Relaxed structures: HfZr2S3Te3

Biaxial strain was applied to HfZr2S3Te3 in the (001) plane. Positive strain is tensile. Indices refer to the conventional cell of the ordered crystal (Cm). The atoms and the rest of the lattice relaxed, so that the only stress is the imposed one.

HfZr2S3Te3 (Cm), relaxed in rev-vdW-DF2 (VASP):
{"group": "Cm", "cell": {"a": 19.625, "b": 3.734, "c": 6.499, "beta": 94.69}, "sites": [["Hf", "2a", 0.0009, 0, 0.9908], ["S", "2a", 0.101, 0, 0.7792], ["S", "2a", 0.2284, 0, 0.2003], ["S", "2a", 0.4422, 0, 0.7869], ["Te", "2a", 0.0659, 0.5, 0.2918], ["Te", "2a", 0.2687, 0.5, 0.688], ["Te", "2a", 0.3947, 0.5, 0.2849], ["Zr", "2a", 0.1659, 0.5, 0.9914], ["Zr", "2a", 0.3323, 0, 0.9867]]}

HfZr2S3Te3 (Cm), -2.4% biaxial strain in the (001) plane, relaxed in r2SCAN+D3(BJ) (VASP):
{"group": "Cm", "cell": {"a": 19.237, "b": 3.695, "c": 6.623, "beta": 95.91}, "sites": [["Hf", "2a", 0.0007, 0, 0.9962], ["S", "2a", 0.0983, 0, 0.7808], ["S", "2a", 0.2295, 0, 0.1962], ["S", "2a", 0.4416, 0, 0.7915], ["Te", "2a", 0.069, 0.5, 0.2889], ["Te", "2a", 0.267, 0.5, 0.6902], ["Te", "2a", 0.3958, 0.5, 0.2821], ["Zr", "2a", 0.1656, 0.5, 0.9881], ["Zr", "2a", 0.3324, 0, 0.9859]]}

HfZr2S3Te3 (Cm), -2.4% biaxial strain in the (001) plane, relaxed in rev-vdW-DF2 (VASP):
{"group": "Cm", "cell": {"a": 19.152, "b": 3.644, "c": 6.573, "beta": 94.59}, "sites": [["Hf", "2a", 0.0006, 0, 0.993], ["S", "2a", 0.1005, 0, 0.7755], ["S", "2a", 0.2286, 0, 0.2047], ["S", "2a", 0.4422, 0, 0.7823], ["Te", "2a", 0.0668, 0.5, 0.2947], ["Te", "2a", 0.2683, 0.5, 0.6849], ["Te", "2a", 0.3944, 0.5, 0.2881], ["Zr", "2a", 0.166, 0.5, 0.9907], ["Zr", "2a", 0.3325, 0, 0.9861]]}

HfZr2S3Te3 (Cm), -1.2% biaxial strain in the (001) plane, relaxed in r2SCAN+D3(BJ) (VASP):
{"group": "Cm", "cell": {"a": 19.474, "b": 3.741, "c": 6.576, "beta": 95.72}, "sites": [["Hf", "2a", 0.0008, 0, 0.9948], ["S", "2a", 0.099, 0, 0.7827], ["S", "2a", 0.2291, 0, 0.1947], ["S", "2a", 0.4419, 0, 0.7929], ["Te", "2a", 0.0681, 0.5, 0.2877], ["Te", "2a", 0.2675, 0.5, 0.6922], ["Te", "2a", 0.3956, 0.5, 0.2802], ["Zr", "2a", 0.1656, 0.5, 0.9887], ["Zr", "2a", 0.3324, 0, 0.9861]]}

HfZr2S3Te3 (Cm), -1.2% biaxial strain in the (001) plane, relaxed in rev-vdW-DF2 (VASP):
{"group": "Cm", "cell": {"a": 19.389, "b": 3.689, "c": 6.538, "beta": 94.74}, "sites": [["Hf", "2a", 0.0008, 0, 0.9921], ["S", "2a", 0.1006, 0, 0.7773], ["S", "2a", 0.2286, 0, 0.2023], ["S", "2a", 0.4421, 0, 0.7848], ["Te", "2a", 0.0665, 0.5, 0.2932], ["Te", "2a", 0.2684, 0.5, 0.6864], ["Te", "2a", 0.3947, 0.5, 0.2866], ["Zr", "2a", 0.1659, 0.5, 0.9909], ["Zr", "2a", 0.3324, 0, 0.9864]]}

HfZr2S3Te3 (Cm), +1.2% biaxial strain in the (001) plane, relaxed in r2SCAN+D3(BJ) (VASP):
{"group": "Cm", "cell": {"a": 19.946, "b": 3.831, "c": 6.486, "beta": 95.46}, "sites": [["Hf", "2a", 0.0009, 0, 0.9925], ["S", "2a", 0.1001, 0, 0.7865], ["S", "2a", 0.2285, 0, 0.1907], ["S", "2a", 0.4426, 0, 0.7966], ["Te", "2a", 0.0665, 0.5, 0.2852], ["Te", "2a", 0.2684, 0.5, 0.6955], ["Te", "2a", 0.395, 0.5, 0.2766], ["Zr", "2a", 0.1655, 0.5, 0.9899], ["Zr", "2a", 0.3325, 0, 0.9863]]}

HfZr2S3Te3 (Cm), +1.2% biaxial strain in the (001) plane, relaxed in rev-vdW-DF2 (VASP):
{"group": "Cm", "cell": {"a": 19.86, "b": 3.778, "c": 6.454, "beta": 94.62}, "sites": [["Hf", "2a", 0.001, 0, 0.9894], ["S", "2a", 0.1014, 0, 0.7811], ["S", "2a", 0.2281, 0, 0.1985], ["S", "2a", 0.4424, 0, 0.7888], ["Te", "2a", 0.0652, 0.5, 0.2904], ["Te", "2a", 0.2691, 0.5, 0.6899], ["Te", "2a", 0.3947, 0.5, 0.2831], ["Zr", "2a", 0.1659, 0.5, 0.9918], ["Zr", "2a", 0.3323, 0, 0.9871]]}

HfZr2S3Te3 (Cm), +2.4% biaxial strain in the (001) plane, relaxed in r2SCAN+D3(BJ) (VASP):
{"group": "Cm", "cell": {"a": 20.181, "b": 3.877, "c": 6.441, "beta": 95.39}, "sites": [["Hf", "2a", 0.499, 0.5, 0.0084], ["S", "2a", 0.0572, 0.5, 0.2013], ["S", "2a", 0.2717, 0.5, 0.8116], ["S", "2a", 0.3996, 0.5, 0.2115], ["Te", "2a", 0.1053, 0, 0.725], ["Te", "2a", 0.2312, 0, 0.3029], ["Te", "2a", 0.4341, 0, 0.716], ["Zr", "2a", 0.1674, 0.5, 0.0136], ["Zr", "2a", 0.3345, 0, 0.0096]]}

HfZr2S3Te3 (Cm), +2.4% biaxial strain in the (001) plane, relaxed in rev-vdW-DF2 (VASP):
{"group": "Cm", "cell": {"a": 20.094, "b": 3.823, "c": 6.413, "beta": 94.71}, "sites": [["Hf", "2a", 0.001, 0, 0.9882], ["S", "2a", 0.1016, 0, 0.783], ["S", "2a", 0.2281, 0, 0.1963], ["S", "2a", 0.4425, 0, 0.7911], ["Te", "2a", 0.0648, 0.5, 0.289], ["Te", "2a", 0.2692, 0.5, 0.6916], ["Te", "2a", 0.3948, 0.5, 0.2814], ["Zr", "2a", 0.1658, 0.5, 0.9921], ["Zr", "2a", 0.3323, 0, 0.9874]]}

HfZr2S3Te3 (Cm), +2.4% biaxial strain in the (001) plane, other dimensions held, relaxed in r2SCAN+D3(BJ) (VASP):
{"group": "Cm", "cell": {"a": 20.183, "b": 3.877, "c": 6.531, "beta": 95.59}, "sites": [["Hf", "2a", 0.499, 0.5, 0.0075], ["S", "2a", 0.0573, 0.5, 0.1981], ["S", "2a", 0.2716, 0.5, 0.8144], ["S", "2a", 0.4001, 0.5, 0.2092], ["Te", "2a", 0.1051, 0, 0.728], ["Te", "2a", 0.2314, 0, 0.2999], ["Te", "2a", 0.4334, 0, 0.719], ["Zr", "2a", 0.1675, 0.5, 0.0135], ["Zr", "2a", 0.3345, 0, 0.0104]]}

HfZr2S3Te3 (Cm), +2.4% biaxial strain in the (001) plane, other dimensions held, relaxed in rev-vdW-DF2 (VASP):
{"group": "Cm", "cell": {"a": 20.095, "b": 3.823, "c": 6.5, "beta": 94.8}, "sites": [["Hf", "2a", 0.001, 0, 0.989], ["S", "2a", 0.1013, 0, 0.7854], ["S", "2a", 0.2281, 0, 0.1934], ["S", "2a", 0.4424, 0, 0.7943], ["Te", "2a", 0.0653, 0.5, 0.286], ["Te", "2a", 0.2692, 0.5, 0.6945], ["Te", "2a", 0.3948, 0.5, 0.2785], ["Zr", "2a", 0.1658, 0.5, 0.9914], ["Zr", "2a", 0.3322, 0, 0.9875]]}
